Relaxed structures: HfTiO4

In HfTiO4, a fraction x of the Ti atoms was replaced by Ge. Every composition used one cell of 12 atoms with 2 of these sites, and the atoms and the lattice relaxed.

HfTiO4 (P2/c), relaxed in PBEsol (VASP):
{"group": "P2/c", "cell": {"a": 5.459, "b": 5.469, "c": 5.727, "beta": 118.18}, "sites": [["Hf", "2f", 0.5, 0.3696, 0.75], ["O", "4g", 0.1957, 0.1157, 0.6543], ["O", "4g", 0.2869, 0.3675, 0.3368], ["Ti", "2e", 0, 0.1212, 0.25]]}

HfTiO4 (P2/c), relaxed in optB88-vdW (SIESTA):
{"group": "P2/c", "cell": {"a": 5.509, "b": 5.522, "c": 5.773, "beta": 118.17}, "sites": [["Hf", "2f", 0.5, 0.3694, 0.75], ["O", "4g", 0.1958, 0.1155, 0.6549], ["O", "4g", 0.2864, 0.3672, 0.3361], ["Ti", "2e", 0, 0.1212, 0.25]]}

Hf2TiGeO8 (P2), relaxed in PBEsol (VASP):
{"group": "P2", "cell": {"a": 5.42, "b": 5.435, "c": 5.702, "beta": 118.02}, "sites": [["Ge", "1b", 0, 0.8779, 0.5], ["Hf", "1c", 0.5, 0.6306, 0], ["Hf", "1d", 0.5, 0.3693, 0.5], ["O", "2e", 0.1898, 0.8841, 0.8931], ["O", "2e", 0.1965, 0.1129, 0.4103], ["O", "2e", 0.2817, 0.6366, 0.5816], ["O", "2e", 0.2887, 0.3674, 0.0901], ["Ti", "1a", 0, 0.1202, 0]]}

Hf2TiGeO8 (P2), relaxed in optB88-vdW (SIESTA):
{"group": "P2", "cell": {"a": 5.48, "b": 5.496, "c": 5.777, "beta": 117.99}, "sites": [["Ge", "1b", 0, 0.8786, 0.5], ["Hf", "1c", 0.5, 0.6298, 0], ["Hf", "1d", 0.5, 0.3697, 0.5], ["O", "2e", 0.1919, 0.8843, 0.8973], ["O", "2e", 0.196, 0.1141, 0.407], ["O", "2e", 0.284, 0.6353, 0.584], ["O", "2e", 0.2889, 0.3671, 0.0909], ["Ti", "1a", 0, 0.1203, 0]]}

HfGeO4 (P2/c), relaxed in PBEsol (VASP):
{"group": "P2/c", "cell": {"a": 5.412, "b": 5.432, "c": 5.621, "beta": 118.48}, "sites": [["Ge", "2e", 0, 0.1161, 0.25], ["Hf", "2f", 0.5, 0.3725, 0.75], ["O", "4g", 0.1933, 0.1157, 0.6536], ["O", "4g", 0.2818, 0.361, 0.3301]]}

HfGeO4 (P2/c), relaxed in optB88-vdW (SIESTA):
{"group": "P2/c", "cell": {"a": 5.486, "b": 5.507, "c": 5.722, "beta": 118.61}, "sites": [["Ge", "2e", 0, 0.1145, 0.25], ["Hf", "2f", 0.5, 0.3749, 0.75], ["O", "4g", 0.1942, 0.1178, 0.6532], ["O", "4g", 0.2849, 0.3617, 0.3333]]}
